Relaxed structures: Pt3Ag2

Films of Pt3Ag2 were cut with (001) or (101) faces. Each has the bulk's composition, and bare surfaces. Indices refer to the conventional cell of the ordered crystal (I4/mmm). On the cubic axes of the simpler crystal in which Ag and Pt aren't told apart, (001) is of the type {100} and (101) is of the type {551}. The in-plane lattice was held at the bulk's, and all atoms relaxed.

The (001) surface of Pt3Ag2 (I4/mmm), 10.1 Å film, relaxed in r2SCAN:
5
Lattice="2.7922 0 0 0 2.7922 0 0 0 21.0013" pbc="T T F"
Ag 1.396 1.396 6.483
Pt 0 0 8.534
Pt 1.396 1.396 10.501
Pt 0 0 12.468
Ag 1.396 1.396 14.519

The (001) surface of Pt3Ag2 (I4/mmm), 10.1 Å film, relaxed in PBEsol:
5
Lattice="2.7764 0 0 0 2.7764 0 0 0 21.0013" pbc="T T F"
Ag 1.388 1.388 6.528
Pt 0 0 8.554
Pt 1.388 1.388 10.501
Pt 0 0 12.447
Ag 1.388 1.388 14.474

The (101) surface of Pt3Ag2 (I4/mmm), 8.3 Å film, relaxed in r2SCAN:
15
Lattice="2.7922 0 0 -1.3961 10.3298 0 0 0 20.7223" pbc="T T F"
Pt 1.396 1.547 6.729
Ag 1.396 6.032 7.063
Pt 1.396 9.8 7.594
Ag 0 3.666 7.957
Pt 0 7.805 8.709
Pt 1.396 1.447 9.341
Ag 1.396 5.489 9.791
Pt 1.396 9.565 10.361
Ag 0 3.31 10.931
Pt 0 7.352 11.381
Pt 1.396 0.995 12.014
Ag 1.396 5.133 12.765
Pt 1.396 9.329 13.128
Ag 0 2.767 13.659
Pt 0 7.252 13.994

The (101) surface of Pt3Ag2 (I4/mmm), 8.3 Å film, relaxed in PBEsol:
15
Lattice="2.7764 0 0 -1.3882 10.2015 0 0 0 20.7223" pbc="T T F"
Pt 1.388 1.57 6.725
Ag 1.388 5.948 7.095
Pt 1.388 9.709 7.603
Ag 0 3.628 8.003
Pt 0 7.713 8.713
Pt 1.388 1.415 9.333
Ag 1.388 5.431 9.804
Pt 1.388 9.446 10.361
Ag 0 3.259 10.918
Pt 0 7.275 11.39
Pt 1.388 0.977 12.009
Ag 1.388 5.062 12.719
Pt 1.388 9.183 13.12
Ag 0 2.743 13.627
Pt 0 7.121 13.998
